Relaxed structures: CdGaAlSSe3

In CdGaAlSSe3, a fraction x of the Se atoms was replaced by Te. Every composition used one cell of 7 atoms with 3 of these sites, and the atoms and the lattice relaxed.

CdGaAlSSe3 (P1), relaxed in r2SCAN (our DFT code):
7
Lattice="-5.742 -0.0035 0.0009 0.0747 -5.7892 0.0007 2.7717 2.9173 5.3275" pbc="T T T"
Se -1.494 -4.237 1.462
Se -4.238 -1.62 1.467
Ga -2.89 -0.044 2.699
Se 1.23 1.321 3.868
S -1.423 -1.292 3.954
Al -0.117 -0.037 5.317
Cd -2.967 2.907 5.322

CdGaAlSSe3 (P1), relaxed in TM (VASP):
7
Lattice="-5.6725 -0.0096 -0.0135 0.0676 -5.7214 0.011 2.7547 2.8769 5.2844" pbc="T T T"
Se -1.454 -4.155 1.481
Se -4.227 -1.643 1.48
Ga -2.852 -0.056 2.668
Se 1.194 1.334 3.82
S -1.352 -1.317 3.877
Cd -2.834 -2.856 5.275
Al -0.106 -0.049 5.272

CdGaAlSTeSe2 (P1), relaxed in PBEsol (our DFT code):
7
Lattice="-5.8187 -0.0761 0.0655 0.003 -5.7597 -0.0211 2.7854 2.957 5.4491" pbc="T T T"
Al -3.02 -3.025 0.045
Cd -5.778 -5.79 0.069
Se -1.568 -4.254 1.517
Se -4.32 -1.661 1.553
Ga -2.902 -0.109 2.772
Te 1.138 1.472 3.883
S -1.484 -1.358 4.098

CdGaAlSTeSe2 (P1), relaxed in TM (VASP):
7
Lattice="-5.8388 -0.077 0.0535 0.0026 -5.776 0.0055 2.806 2.941 5.3902" pbc="T T T"
Cd -5.773 -5.78 0.087
Al -3.038 -3.043 0.052
Se -1.602 -4.259 1.53
Se -4.346 -1.685 1.543
Ga -2.918 -0.132 2.729
Te 1.16 1.441 3.873
S -1.454 -1.374 4.024

CdGaAlSTe2Se (P1), relaxed in PBEsol (our DFT code):
7
Lattice="-5.8556 0.1115 -0.007 0.1924 -6.0098 0.002 2.7755 2.9712 5.5149" pbc="T T T"
Te -1.302 -4.281 1.554
Te -4.434 -1.667 1.555
Ga -2.937 0.007 2.87
Se 1.279 1.323 3.993
S -1.451 -1.305 4.069
Al -0.12 -0.039 5.413
Cd -2.884 -2.927 5.454

CdGaAlSTe2Se (P1), relaxed in TM (VASP):
7
Lattice="-5.9004 0.0908 -0.0155 0.1716 -6.0572 0.0107 2.8158 2.9975 5.4296" pbc="T T T"
Te -1.354 -4.339 1.535
Te -4.457 -1.71 1.54
Ga -2.988 0.002 2.817
S -1.451 -1.3 3.985
Se 1.291 1.33 3.951
Al -0.11 -0.057 5.321
Cd -2.869 -2.967 5.369

CdGaAlSTe3 (P1), relaxed in PBEsol (our DFT code):
7
Lattice="-5.9708 0.0635 0.0455 0.1453 -6.0378 -0.0101 2.8067 3.0194 5.6734" pbc="T T T"
Te -1.404 -4.333 1.599
Te -4.522 -1.683 1.621
Ga -2.95 -0.062 2.954
Te 1.234 1.422 4.071
S -1.516 -1.359 4.24
Al -0.246 -0.086 5.633
Cd -2.977 -2.884 5.688

CdGaAlSTe3 (P1), relaxed in TM (VASP):
7
Lattice="-5.9995 0.0442 0.0305 0.1263 -6.0643 0.0117 2.8437 3.0222 5.6079" pbc="T T T"
Te -1.469 -4.366 1.603
Te -4.55 -1.702 1.597
Ga -2.964 -0.106 2.926
Te 1.263 1.406 4.047
S -1.48 -1.384 4.163
Cd -2.969 -2.897 5.627
Al -0.24 -0.107 5.564
